Relaxed structures: Cd3Zn2Se3Te2

A uniaxial stress strained Cd3Zn2Se3Te2 along [100]. Positive strain is tensile. Indices refer to the conventional cell of the ordered crystal (Cm). The atoms and the rest of the lattice relaxed, so that the only stress is the imposed one.

Cd3Zn2Se3Te2 (Cm), relaxed in PBEsol (GPAW):
{"group": "Cm", "cell": {"a": 22.316, "b": 4.276, "c": 6.041, "beta": 105.46}, "sites": [["Cd", "2a", 0.1004, 0.5, 0.6239], ["Cd", "2a", 0.2049, 0, 0.1915], ["Cd", "2a", 0.3072, 0.5, 0.7926], ["Se", "2a", 0.2063, 0.5, 0.941], ["Se", "2a", 0.3061, 0, 0.5364], ["Se", "2a", 0.4003, 0.5, 0.1725], ["Te", "2a", 0.0959, 0, 0.3304], ["Te", "2a", 0.4909, 0, 0.7617], ["Zn", "2a", 0.398, 0, 0.388], ["Zn", "2a", 0.49, 0.5, 0.0119]]}

Cd3Zn2Se3Te2 (Cm), -0.75% uniaxial strain along [100], relaxed in r2SCAN (VASP):
{"group": "Cm", "cell": {"a": 22.391, "b": 4.318, "c": 6.122, "beta": 105.32}, "sites": [["Cd", "2a", 0.1003, 0.5, 0.6241], ["Cd", "2a", 0.2052, 0, 0.19], ["Cd", "2a", 0.3079, 0.5, 0.792], ["Se", "2a", 0.2065, 0.5, 0.9404], ["Se", "2a", 0.3062, 0, 0.5358], ["Se", "2a", 0.4003, 0.5, 0.1741], ["Te", "2a", 0.0957, 0, 0.3302], ["Te", "2a", 0.4902, 0, 0.7628], ["Zn", "2a", 0.3979, 0, 0.3878], ["Zn", "2a", 0.4898, 0.5, 0.0129]]}

Cd3Zn2Se3Te2 (Cm), -0.75% uniaxial strain along [100], relaxed in PBEsol (GPAW):
{"group": "Cm", "cell": {"a": 22.148, "b": 4.278, "c": 6.066, "beta": 105.39}, "sites": [["Cd", "2a", 0.1005, 0.5, 0.6231], ["Cd", "2a", 0.205, 0, 0.1907], ["Cd", "2a", 0.3075, 0.5, 0.792], ["Se", "2a", 0.2063, 0.5, 0.9417], ["Se", "2a", 0.3059, 0, 0.537], ["Se", "2a", 0.4001, 0.5, 0.1731], ["Te", "2a", 0.0958, 0, 0.3311], ["Te", "2a", 0.4907, 0, 0.7623], ["Zn", "2a", 0.3981, 0, 0.3878], ["Zn", "2a", 0.49, 0.5, 0.0114]]}

Cd3Zn2Se3Te2 (Cm), -1.5% uniaxial strain along [100], relaxed in r2SCAN (VASP):
{"group": "Cm", "cell": {"a": 22.222, "b": 4.32, "c": 6.148, "beta": 105.25}, "sites": [["Cd", "2a", 0.1006, 0.5, 0.6232], ["Cd", "2a", 0.2053, 0, 0.1891], ["Cd", "2a", 0.3082, 0.5, 0.7916], ["Se", "2a", 0.2065, 0.5, 0.9412], ["Se", "2a", 0.3059, 0, 0.5365], ["Se", "2a", 0.4002, 0.5, 0.1748], ["Te", "2a", 0.0955, 0, 0.3308], ["Te", "2a", 0.49, 0, 0.7632], ["Zn", "2a", 0.398, 0, 0.3876], ["Zn", "2a", 0.4898, 0.5, 0.012]]}

Cd3Zn2Se3Te2 (Cm), -1.5% uniaxial strain along [100], relaxed in PBEsol (GPAW):
{"group": "Cm", "cell": {"a": 21.981, "b": 4.28, "c": 6.091, "beta": 105.32}, "sites": [["Cd", "2a", 0.1007, 0.5, 0.6222], ["Cd", "2a", 0.2051, 0, 0.1898], ["Cd", "2a", 0.3077, 0.5, 0.7913], ["Se", "2a", 0.2063, 0.5, 0.9423], ["Se", "2a", 0.3057, 0, 0.5375], ["Se", "2a", 0.3999, 0.5, 0.1737], ["Te", "2a", 0.0957, 0, 0.3318], ["Te", "2a", 0.4906, 0, 0.7629], ["Zn", "2a", 0.3983, 0, 0.3876], ["Zn", "2a", 0.49, 0.5, 0.0108]]}

Cd3Zn2Se3Te2 (Cm), -2.25% uniaxial strain along [100], relaxed in r2SCAN (VASP):
{"group": "Cm", "cell": {"a": 22.053, "b": 4.322, "c": 6.173, "beta": 105.17}, "sites": [["Cd", "2a", 0.1008, 0.5, 0.6222], ["Cd", "2a", 0.2054, 0, 0.1885], ["Cd", "2a", 0.3084, 0.5, 0.7911], ["Se", "2a", 0.2065, 0.5, 0.942], ["Se", "2a", 0.3057, 0, 0.5372], ["Se", "2a", 0.4, 0.5, 0.1754], ["Te", "2a", 0.0953, 0, 0.3313], ["Te", "2a", 0.49, 0, 0.7638], ["Zn", "2a", 0.3982, 0, 0.3876], ["Zn", "2a", 0.4898, 0.5, 0.011]]}

Cd3Zn2Se3Te2 (Cm), -2.25% uniaxial strain along [100], relaxed in PBEsol (GPAW):
{"group": "Cm", "cell": {"a": 21.814, "b": 4.282, "c": 6.114, "beta": 105.23}, "sites": [["Cd", "2a", 0.1009, 0.5, 0.6213], ["Cd", "2a", 0.2052, 0, 0.1888], ["Cd", "2a", 0.308, 0.5, 0.7907], ["Se", "2a", 0.2063, 0.5, 0.9429], ["Se", "2a", 0.3055, 0, 0.5381], ["Se", "2a", 0.3997, 0.5, 0.1744], ["Te", "2a", 0.0955, 0, 0.3325], ["Te", "2a", 0.4905, 0, 0.7635], ["Zn", "2a", 0.3984, 0, 0.3875], ["Zn", "2a", 0.49, 0.5, 0.0103]]}

Cd3Zn2Se3Te2 (Cm), -2.25% uniaxial strain along [100], other dimensions held, relaxed in r2SCAN (VASP):
{"group": "Cm", "cell": {"a": 22.053, "b": 4.317, "c": 6.088, "beta": 105.04}, "sites": [["Cd", "2a", 0.1007, 0.5, 0.6228], ["Cd", "2a", 0.2053, 0, 0.1879], ["Cd", "2a", 0.3087, 0.5, 0.791], ["Se", "2a", 0.2066, 0.5, 0.9411], ["Se", "2a", 0.3057, 0, 0.5369], ["Se", "2a", 0.4, 0.5, 0.1765], ["Te", "2a", 0.0954, 0, 0.3306], ["Te", "2a", 0.4899, 0, 0.7639], ["Zn", "2a", 0.3981, 0, 0.3877], ["Zn", "2a", 0.4896, 0.5, 0.0117]]}

Cd3Zn2Se3Te2 (Cm), -2.25% uniaxial strain along [100], other dimensions held, relaxed in PBEsol (GPAW):
{"group": "Cm", "cell": {"a": 21.814, "b": 4.276, "c": 6.032, "beta": 105.13}, "sites": [["Cd", "2a", 0.1008, 0.5, 0.6224], ["Cd", "2a", 0.2051, 0, 0.1889], ["Cd", "2a", 0.3082, 0.5, 0.7905], ["Se", "2a", 0.2065, 0.5, 0.9427], ["Se", "2a", 0.3056, 0, 0.5379], ["Se", "2a", 0.3997, 0.5, 0.1751], ["Te", "2a", 0.0955, 0, 0.332], ["Te", "2a", 0.4904, 0, 0.7634], ["Zn", "2a", 0.3984, 0, 0.3868], ["Zn", "2a", 0.4899, 0.5, 0.0103]]}
